Relaxed structures: InAlP2

In InAlP2, every In atom was replaced by B or Ga. Each began in the structure of InAlP2, and the atoms and the lattice relaxed within its symmetry.

InAlP2 (R3m), relaxed in PBEsol (VASP):
{"group": "R3m", "cell": {"a": 4.009, "c": 19.658}, "sites": [["Al", "3a", 0, 0, 0.9996], ["In", "3a", 0, 0, 0.5007], ["P", "3a", 0, 0, 0.1194], ["P", "3a", 0, 0, 0.6302]]}

InAlP2 (R3m), relaxed in LDA (GPAW):
{"group": "R3m", "cell": {"a": 3.977, "c": 19.483}, "sites": [["Al", "3a", 0, 0, 0.0004], ["In", "3a", 0, 0, 0.4993], ["P", "3a", 0, 0, 0.3699], ["P", "3a", 0, 0, 0.8804]]}

InAlP2 (R3m), relaxed in TPSS (VASP):
{"group": "R3m", "cell": {"a": 4.035, "c": 19.833}, "sites": [["Al", "3a", 0, 0, 0.0002], ["In", "3a", 0, 0, 0.4992], ["P", "3a", 0, 0, 0.3694], ["P", "3a", 0, 0, 0.8812]]}

BAlP2 (R3m), relaxed in TPSS (VASP):
{"group": "R3m", "cell": {"a": 3.535, "c": 17.895}, "sites": [["Al", "3a", 0, 0, 0.0013], ["B", "3a", 0, 0, 0.502], ["P", "3a", 0, 0, 0.1341], ["P", "3a", 0, 0, 0.6125]]}

GaAlP2 (R3m), relaxed in PBEsol (VASP):
{"group": "R3m", "cell": {"a": 3.858, "c": 18.898}, "sites": [["Al", "3a", 0, 0, 0.0001], ["Ga", "3a", 0, 0, 0.4999], ["P", "3a", 0, 0, 0.3751], ["P", "3a", 0, 0, 0.8749]]}

GaAlP2 (R3m), relaxed in LDA (GPAW):
{"group": "R3m", "cell": {"a": 3.845, "c": 18.826}, "sites": [["Al", "3a", 0, 0, 0.0002], ["Ga", "3a", 0, 0, 0.4999], ["P", "3a", 0, 0, 0.3745], ["P", "3a", 0, 0, 0.8753]]}

GaAlP2 (R3m), relaxed in TPSS (VASP):
{"group": "R3m", "cell": {"a": 3.881, "c": 19.001}, "sites": [["Al", "3a", 0, 0, 0.9998], ["Ga", "3a", 0, 0, 0.5], ["P", "3a", 0, 0, 0.1248], ["P", "3a", 0, 0, 0.6253]]}

GaAlP2 (R3m), held on the lattice of InAlP2, relaxed in PBEsol (VASP):
{"group": "R3m", "cell": {"a": 4.009, "c": 19.658}, "sites": [["Al", "3a", 0, 0, 0.0002], ["Ga", "3a", 0, 0, 0.4999], ["P", "3a", 0, 0, 0.3749], ["P", "3a", 0, 0, 0.875]]}

GaAlP2 (R3m), held on the lattice of InAlP2, relaxed in LDA (GPAW):
{"group": "R3m", "cell": {"a": 3.977, "c": 19.484}, "sites": [["Al", "3a", 0, 0, 0.9998], ["Ga", "3a", 0, 0, 0.5002], ["P", "3a", 0, 0, 0.1247], ["P", "3a", 0, 0, 0.6254]]}

GaAlP2 (R3m), held on the lattice of InAlP2, relaxed in TPSS (VASP):
{"group": "R3m", "cell": {"a": 4.035, "c": 19.833}, "sites": [["Al", "3a", 0, 0, 0.9998], ["Ga", "3a", 0, 0, 0.5002], ["P", "3a", 0, 0, 0.1245], ["P", "3a", 0, 0, 0.6255]]}
